Relaxed structures: TaP

Biaxial strain was applied to TaP in the (001) plane. Positive strain is tensile. The atoms and the rest of the lattice relaxed, so that the only stress is the imposed one.

TaP (Cmcm), relaxed in LDA (GPAW):
{"group": "Cmcm", "cell": {"a": 3.126, "b": 8.791, "c": 4.259}, "sites": [["P", "4c", 0, 0.4064, 0.25], ["Ta", "4c", 0, 0.127, 0.25]]}

TaP (Cmcm), relaxed in SCAN (GPAW):
{"group": "Cmcm", "cell": {"a": 3.174, "b": 8.85, "c": 4.315}, "sites": [["P", "4c", 0, 0.4016, 0.25], ["Ta", "4c", 0, 0.1184, 0.25]]}

TaP (Cmcm), -2% biaxial strain in the (001) plane, relaxed in r2SCAN (VASP):
{"group": "Cmcm", "cell": {"a": 3.127, "b": 8.739, "c": 4.369}, "sites": [["P", "4c", 0, 0.4056, 0.25], ["Ta", "4c", 0, 0.1255, 0.25]]}

TaP (Cmcm), -2% biaxial strain in the (001) plane, relaxed in PBEsol (VASP):
{"group": "Cmcm", "cell": {"a": 3.081, "b": 8.667, "c": 4.333}, "sites": [["P", "4c", 0, 0.4093, 0.25], ["Ta", "4c", 0, 0.1312, 0.25]]}

TaP (Cmcm), -2% biaxial strain in the (001) plane, relaxed in LDA (GPAW):
{"group": "Cmcm", "cell": {"a": 3.063, "b": 8.615, "c": 4.304}, "sites": [["P", "4c", 0, 0.4088, 0.25], ["Ta", "4c", 0, 0.1307, 0.25]]}

TaP (Cmcm), -1% biaxial strain in the (001) plane, relaxed in r2SCAN (VASP):
{"group": "Cmcm", "cell": {"a": 3.159, "b": 8.828, "c": 4.354}, "sites": [["P", "4c", 0, 0.4029, 0.25], ["Ta", "4c", 0, 0.1211, 0.25]]}

TaP (Cmcm), -1% biaxial strain in the (001) plane, relaxed in PBEsol (VASP):
{"group": "Cmcm", "cell": {"a": 3.112, "b": 8.755, "c": 4.311}, "sites": [["P", "4c", 0, 0.4083, 0.25], ["Ta", "4c", 0, 0.1296, 0.25]]}

TaP (Cmcm), -1% biaxial strain in the (001) plane, relaxed in LDA (GPAW):
{"group": "Cmcm", "cell": {"a": 3.094, "b": 8.703, "c": 4.281}, "sites": [["P", "4c", 0, 0.4077, 0.25], ["Ta", "4c", 0, 0.129, 0.25]]}

TaP (Cmcm), +1% biaxial strain in the (001) plane, relaxed in r2SCAN (VASP):
{"group": "Cmcm", "cell": {"a": 3.223, "b": 9.007, "c": 4.354}, "sites": [["P", "4c", 0, 0.3947, 0.25], ["Ta", "4c", 0, 0.108, 0.25]]}

TaP (Cmcm), +1% biaxial strain in the (001) plane, relaxed in PBEsol (VASP):
{"group": "Cmcm", "cell": {"a": 3.175, "b": 8.932, "c": 4.267}, "sites": [["P", "4c", 0, 0.4054, 0.25], ["Ta", "4c", 0, 0.125, 0.25]]}

TaP (Cmcm), +1% biaxial strain in the (001) plane, relaxed in LDA (GPAW):
{"group": "Cmcm", "cell": {"a": 3.157, "b": 8.879, "c": 4.239}, "sites": [["P", "4c", 0, 0.4047, 0.25], ["Ta", "4c", 0, 0.1242, 0.25]]}

TaP (Cmcm), +2% biaxial strain in the (001) plane, relaxed in r2SCAN (VASP):
{"group": "Cmcm", "cell": {"a": 3.255, "b": 9.096, "c": 4.347}, "sites": [["P", "4c", 0, 0.3919, 0.25], ["Ta", "4c", 0, 0.1032, 0.25]]}

TaP (Cmcm), +2% biaxial strain in the (001) plane, relaxed in PBEsol (VASP):
{"group": "Cmcm", "cell": {"a": 3.207, "b": 9.02, "c": 4.25}, "sites": [["P", "4c", 0, 0.4034, 0.25], ["Ta", "4c", 0, 0.1217, 0.25]]}

TaP (Cmcm), +2% biaxial strain in the (001) plane, relaxed in LDA (GPAW):
{"group": "Cmcm", "cell": {"a": 3.188, "b": 8.967, "c": 4.22}, "sites": [["P", "4c", 0, 0.4029, 0.25], ["Ta", "4c", 0, 0.1213, 0.25]]}

TaP (Cmcm), +2% biaxial strain in the (001) plane, relaxed in SCAN (GPAW):
{"group": "Cmcm", "cell": {"a": 3.238, "b": 9.028, "c": 4.324}, "sites": [["P", "4c", 0, 0.3915, 0.25], ["Ta", "4c", 0, 0.1027, 0.25]]}

TaP (Cmcm), +2% biaxial strain in the (001) plane, other dimensions held, relaxed in r2SCAN (VASP):
{"group": "Cmcm", "cell": {"a": 3.255, "b": 9.096, "c": 4.343}, "sites": [["P", "4c", 0, 0.392, 0.25], ["Ta", "4c", 0, 0.1033, 0.25]]}

TaP (Cmcm), +2% biaxial strain in the (001) plane, other dimensions held, relaxed in PBEsol (VASP):
{"group": "Cmcm", "cell": {"a": 3.207, "b": 9.02, "c": 4.289}, "sites": [["P", "4c", 0, 0.4029, 0.25], ["Ta", "4c", 0, 0.1207, 0.25]]}

TaP (Cmcm), +2% biaxial strain in the (001) plane, other dimensions held, relaxed in LDA (GPAW):
{"group": "Cmcm", "cell": {"a": 3.188, "b": 8.967, "c": 4.259}, "sites": [["P", "4c", 0, 0.4024, 0.25], ["Ta", "4c", 0, 0.1204, 0.25]]}
